Relaxed structures: Sc4HfZrO10

Biaxial strain was applied to Sc4HfZrO10 in the (001) plane. Positive strain is tensile. Indices refer to the conventional cell of the ordered crystal (Amm2). The atoms and the rest of the lattice relaxed, so that the only stress is the imposed one.

Sc4HfZrO10 (Amm2), -0.5% biaxial strain in the (001) plane, relaxed in PBEsol (VASP):
{"group": "Amm2", "cell": {"a": 10.408, "b": 3.901, "c": 10.44}, "sites": [["Hf", "2b", 0.5, 0, 0.8134], ["O", "2a", 0, 0, 0.7577], ["O", "2b", 0.5, 0, 0.2467], ["O", "4c", 0.1341, 0, 0.046], ["O", "4c", 0.1748, 0, 0.3002], ["O", "4c", 0.3288, 0, 0.699], ["O", "4c", 0.3674, 0, 0.9532], ["Sc", "4c", 0.1916, 0, 0.8619], ["Sc", "4c", 0.3106, 0, 0.1376], ["Zr", "2a", 0, 0, 0.1863]]}

Sc4HfZrO10 (Amm2), -1% biaxial strain in the (001) plane, relaxed in PBEsol (VASP):
{"group": "Amm2", "cell": {"a": 10.355, "b": 3.881, "c": 10.484}, "sites": [["Hf", "2b", 0.5, 0, 0.8136], ["O", "2a", 0, 0, 0.7581], ["O", "2b", 0.5, 0, 0.2463], ["O", "4c", 0.1339, 0, 0.0459], ["O", "4c", 0.175, 0, 0.2998], ["O", "4c", 0.3286, 0, 0.6993], ["O", "4c", 0.3676, 0, 0.9533], ["Sc", "4c", 0.1913, 0, 0.8624], ["Sc", "4c", 0.3109, 0, 0.1371], ["Zr", "2a", 0, 0, 0.1861]]}

Sc4HfZrO10 (Amm2), -1.5% biaxial strain in the (001) plane, relaxed in PBEsol (VASP):
{"group": "Amm2", "cell": {"a": 10.303, "b": 3.862, "c": 10.529}, "sites": [["Hf", "2b", 0.5, 0, 0.8137], ["O", "2a", 0, 0, 0.7586], ["O", "2b", 0.5, 0, 0.2459], ["O", "4c", 0.1338, 0, 0.0458], ["O", "4c", 0.1752, 0, 0.2995], ["O", "4c", 0.3284, 0, 0.6997], ["O", "4c", 0.3677, 0, 0.9534], ["Sc", "4c", 0.191, 0, 0.8629], ["Sc", "4c", 0.3111, 0, 0.1366], ["Zr", "2a", 0, 0, 0.186]]}

Sc4HfZrO10 (Amm2), -1.5% biaxial strain in the (001) plane, other dimensions held, relaxed in PBEsol (VASP):
{"group": "Amm2", "cell": {"a": 10.303, "b": 3.862, "c": 10.397}, "sites": [["Hf", "2b", 0.5, 0, 0.8127], ["O", "2a", 0, 0, 0.7595], ["O", "2b", 0.5, 0, 0.245], ["O", "4c", 0.1335, 0, 0.0459], ["O", "4c", 0.1754, 0, 0.3006], ["O", "4c", 0.3281, 0, 0.6985], ["O", "4c", 0.3679, 0, 0.9534], ["Sc", "4c", 0.1912, 0, 0.8624], ["Sc", "4c", 0.3109, 0, 0.1371], ["Zr", "2a", 0, 0, 0.187]]}
